Relaxed structures: SrPbHfTiO6

In SrPbHfTiO6, one Ti atom in 4 was replaced by V, Ni or In. All runs used one cell of 40 atoms, in which the atoms and the lattice relaxed.

V substituting for Ti in SrPbHfTiO6 (I-4), 1 in 4, spin-polarized, relaxed in PBEsol:
{"group": "I-4", "cell": {"a": 7.931, "c": 16.123}, "sites": [["Hf", "4e", 0, 0, 0.2506], ["Hf", "4f", 0, 0.5, 0.5001], ["O", "4e", 0, 0, 0.1222], ["O", "4e", 0, 0, 0.3791], ["O", "4f", 0, 0.5, 0.1282], ["O", "4f", 0, 0.5, 0.6284], ["O", "8g", 0.0335, 0.7601, 0.4995], ["O", "8g", 0.0362, 0.7567, 0.999], ["O", "8g", 0.0448, 0.257, 0.2491], ["O", "8g", 0.0449, 0.2569, 0.7487], ["Pb", "8g", 0.2496, 0.7504, 0.6258], ["Sr", "8g", 0.2491, 0.2494, 0.6236], ["Ti", "2a", 0, 0, 0], ["Ti", "2c", 0, 0.5, 0.25], ["Ti", "2d", 0, 0.5, 0.75], ["V", "2b", 0, 0, 0.5]]}

Ni substituting for Ti in SrPbHfTiO6 (I-4), 1 in 4, relaxed in PBEsol:
{"group": "I-4", "cell": {"a": 7.917, "c": 16.043}, "sites": [["Hf", "4e", 0, 0, 0.25], ["Hf", "4f", 0, 0.5, 0.0001], ["Ni", "2b", 0, 0, 0.5], ["O", "4e", 0, 0, 0.1232], ["O", "4e", 0, 0, 0.3818], ["O", "4f", 0, 0.5, 0.1282], ["O", "4f", 0, 0.5, 0.6282], ["O", "8g", 0.0284, 0.7569, 0.999], ["O", "8g", 0.0287, 0.7618, 0.4998], ["O", "8g", 0.044, 0.2569, 0.7471], ["O", "8g", 0.0455, 0.2569, 0.2501], ["Pb", "8g", 0.2446, 0.7546, 0.6246], ["Sr", "8g", 0.2475, 0.2486, 0.6225], ["Ti", "2a", 0, 0, 0], ["Ti", "2c", 0, 0.5, 0.25], ["Ti", "2d", 0, 0.5, 0.75]]}
